Relaxed structures: Ca2Cu3NiAs4

One point defect at a time was put into Ca2Cu3NiAs4: Cu-on-Ca antisite; Cu vacancy (5-fold site); As vacancy (site 3 of 3). The perfect cell has 30 atoms. Its lattice was held, and the atoms relaxed.

A neutral Cu-on-Ca antisite in Ca2Cu3NiAs4 (P-4m2), 30-atom cell, relaxed in r2SCAN:
30
Lattice="4.1653 4.1653 0 -8.3305 4.1653 0 0 0 9.9425" pbc="T T T"
Cu -2.159 2.041 0.033
Ni -4.165 4.165 0.046
Cu -6.172 6.289 0.033
Ni 0.059 4.239 0.055
Cu -2.083 6.248 0.061
Ni -4.225 8.257 0.055
Cu 0 2.083 1.291
As -2.05 4.14 1.317
As -6.281 4.191 1.317
As 2.083 4.165 1.358
Ca 0.012 6.236 2.481
Ca -4.177 6.259 2.481
Cu -6.26 4.176 3.684
Cu -2.071 4.155 3.684
Cu 2.083 4.165 3.698
As -0.003 0.008 4.997
As -2.075 2.08 4.994
As 2.075 2.085 4.994
As -4.165 4.165 5.021
As 0.003 4.157 4.997
As -2.083 6.248 5.021
Cu 0 2.083 6.309
Cu 0.016 6.233 6.323
Cu -4.181 6.263 6.323
Ca 2.083 4.165 7.541
Ca -6.258 4.172 7.563
Ca -2.072 4.158 7.563
As -4.195 2.107 8.695
As 0 2.083 8.678
As -4.136 6.223 8.695

A neutral Cu-on-Ca antisite in Ca2Cu3NiAs4 (P-4m2), 30-atom cell, relaxed in PBEsol:
30
Lattice="4.1252 4.1252 0 -8.2504 4.1252 0 0 0 9.9109" pbc="T T T"
Cu -2.139 2.015 0.024
Ni -4.125 4.125 0.05
Ni 0.06 4.197 0.044
Cu -6.112 6.235 0.024
Ni -4.185 8.179 0.044
Cu -2.063 6.188 0.065
Cu 0 2.063 1.312
As -2.022 4.091 1.306
As -6.228 4.159 1.306
As 2.063 4.125 1.358
Ca -4.135 6.196 2.457
Ca 0.009 6.179 2.457
Cu -6.198 4.134 3.655
Cu -2.052 4.117 3.655
Cu 2.063 4.125 3.677
As -0.001 0.009 4.981
As -2.054 2.063 4.979
As 2.054 2.062 4.979
As -4.125 4.125 5.001
As 0.001 4.117 4.981
As -2.063 6.188 5.001
Cu 0 2.063 6.312
Cu -4.14 6.201 6.316
Cu 0.015 6.175 6.316
Ca 2.063 4.125 7.526
Ca -6.198 4.132 7.552
Ca -2.052 4.118 7.552
As -4.159 2.09 8.668
As 0 2.063 8.665
As -4.092 6.161 8.668

A neutral Cu vacancy (5-fold site) in Ca2Cu3NiAs4 (P-4m2), 30-atom cell, relaxed in r2SCAN:
29
Lattice="4.1653 4.1653 0 -8.3305 4.1653 0 0 0 9.9425" pbc="T T T"
Ni -4.165 4.165 0.012
Cu -2.083 6.248 0.005
As 2.083 4.165 1.225
As -6.239 4.157 1.284
As -2.092 4.173 1.284
Ca 0 2.083 2.361
Ca 0.013 6.234 2.481
Ca -4.178 6.262 2.481
Cu 2.083 4.165 3.588
Cu -2.058 4.142 3.671
Cu -6.273 4.189 3.671
As -0.053 0.122 5.012
As -1.963 2.031 5.01
As 1.963 2.134 5.01
As 0.053 4.044 5.012
As -4.165 4.165 4.959
As -2.083 6.248 4.961
Cu 0.026 6.22 6.256
Cu -4.191 6.276 6.256
Ca -2.063 4.143 7.488
Ca -6.267 4.188 7.488
Ca 2.083 4.165 7.531
As -4.179 2.096 8.649
As -4.152 6.234 8.649
As 0 2.083 8.697
Cu -2.106 2.109 9.934
Ni -8.306 4.166 9.928
Ni -0.025 4.165 9.928
Cu -6.224 6.222 9.934

A neutral Cu vacancy (5-fold site) in Ca2Cu3NiAs4 (P-4m2), 30-atom cell, relaxed in PBEsol:
29
Lattice="4.1252 4.1252 0 -8.2504 4.1252 0 0 0 9.9109" pbc="T T T"
Ni -4.125 4.125 0.014
Cu -2.063 6.188 0.008
As 2.063 4.125 1.222
As -6.183 4.122 1.273
As -2.067 4.129 1.273
Ca 0 2.063 2.359
Ca -4.14 6.204 2.451
Ca 0.015 6.172 2.451
Cu -6.211 4.147 3.643
Cu -2.04 4.103 3.643
Cu 2.063 4.125 3.577
As -4.125 4.125 4.947
As -2.063 6.188 4.948
As -0.041 0.11 5.004
As -1.955 2.023 5.003
As 1.955 2.102 5.003
As 0.041 4.016 5.004
Cu -4.148 6.213 6.262
Cu 0.023 6.163 6.262
Ca -6.199 4.138 7.487
Ca -2.051 4.112 7.487
Ca 2.063 4.125 7.51
As -4.131 2.071 8.638
As 0 2.063 8.604
As -4.12 6.179 8.638
Cu -2.052 2.083 9.895
Ni -8.231 4.142 9.89
Ni -0.019 4.109 9.89
Cu -6.199 6.168 9.895

A neutral As vacancy (site 3 of 3) in Ca2Cu3NiAs4 (P-4m2), 30-atom cell, relaxed in r2SCAN:
29
Lattice="4.1653 4.1653 0 -8.3305 4.1653 0 0 0 9.9425" pbc="T T T"
Ni -0.025 4.283 0.044
Cu -2.083 6.248 0
Ni -4.141 8.213 0.044
As 2.083 4.165 1.14
As -2.084 4.082 1.212
As -6.247 4.248 1.212
Ca -4.16 2.096 2.34
Ca -4.17 6.235 2.34
Ca 0 2.083 2.53
Cu -2.063 4.135 3.621
Cu -6.268 4.195 3.621
Cu 2.083 4.165 3.586
As -4.165 4.165 4.942
As -2.083 6.248 4.924
As -0.021 0.039 5.03
As -2.041 2.058 5.033
As 2.041 2.107 5.033
As 0.021 4.126 5.03
Cu -4.176 2.092 6.294
Cu -4.154 6.239 6.294
Cu 0 2.083 6.535
Ca -6.232 4.109 7.549
Ca -2.098 4.221 7.549
Ca 2.083 4.165 7.638
As -4.111 2.113 8.689
As -4.22 6.218 8.689
Cu -1.265 2.078 9.815
Cu 1.265 2.088 9.815
Ni -4.165 4.165 9.919

A neutral As vacancy (site 3 of 3) in Ca2Cu3NiAs4 (P-4m2), 30-atom cell, relaxed in PBEsol:
29
Lattice="4.1252 4.1252 0 -8.2504 4.1252 0 0 0 9.9109" pbc="T T T"
Ni -0.031 4.237 0.031
Cu -2.063 6.188 0.008
Ni -4.094 8.138 0.031
As 2.063 4.125 1.125
As -2.064 4.031 1.204
As -6.186 4.219 1.204
Ca -4.128 2.074 2.332
Ca -4.123 6.176 2.332
Ca 0 2.063 2.478
Cu -2.036 4.088 3.598
Cu 2.063 4.125 3.554
Cu -6.214 4.162 3.598
As -4.125 4.125 4.926
As -2.063 6.188 4.912
As -0.023 0.049 5.024
As -2.008 2.036 5.026
As 2.008 2.09 5.026
As 0.023 4.076 5.024
Cu -4.131 2.074 6.294
Cu -4.119 6.176 6.294
Cu 0 2.063 6.61
Ca -6.172 4.059 7.536
Ca -2.078 4.192 7.536
Ca 2.063 4.125 7.607
As -4.035 2.096 8.677
As -4.215 6.154 8.677
Cu -1.29 2.055 9.726
Cu 1.29 2.07 9.726
Ni -4.125 4.125 9.9
